Relaxed structures: SnSiGe2O8

In SnSiGe2O8, every Sn atom was replaced by Zr or Hf. Each began in the structure of SnSiGe2O8, and the atoms and the lattice relaxed within its symmetry.

SnSiGe2O8 (P-1), relaxed in PBE (VASP):
{"group": "P-1", "cell": {"a": 4.525, "b": 5.361, "c": 5.363, "alpha": 66.78, "beta": 89.19, "gamma": 89.1}, "sites": [["Ge", "1b", 0, 0, 0.5], ["Ge", "1h", 0.5, 0.5, 0.5], ["O", "2i", 0.1629, 0.8311, 0.8585], ["O", "2i", 0.1986, 0.3538, 0.3285], ["O", "2i", 0.2867, 0.3679, 0.8355], ["O", "2i", 0.3087, 0.8386, 0.3719], ["Si", "1c", 0, 0.5, 0], ["Sn", "1d", 0.5, 0, 0]]}

ZrSiGe2O8 (P-1), relaxed in PBE (VASP):
{"group": "P-1", "cell": {"a": 4.539, "b": 5.384, "c": 5.387, "alpha": 67.18, "beta": 88.73, "gamma": 89.0}, "sites": [["Ge", "1c", 0, 0.5, 0], ["Ge", "1h", 0.5, 0.5, 0.5], ["O", "2i", 0.1591, 0.8601, 0.8292], ["O", "2i", 0.206, 0.3296, 0.3521], ["O", "2i", 0.2837, 0.8348, 0.3702], ["O", "2i", 0.304, 0.3733, 0.8364], ["Si", "1b", 0, 0, 0.5], ["Zr", "1d", 0.5, 0, 0]]}
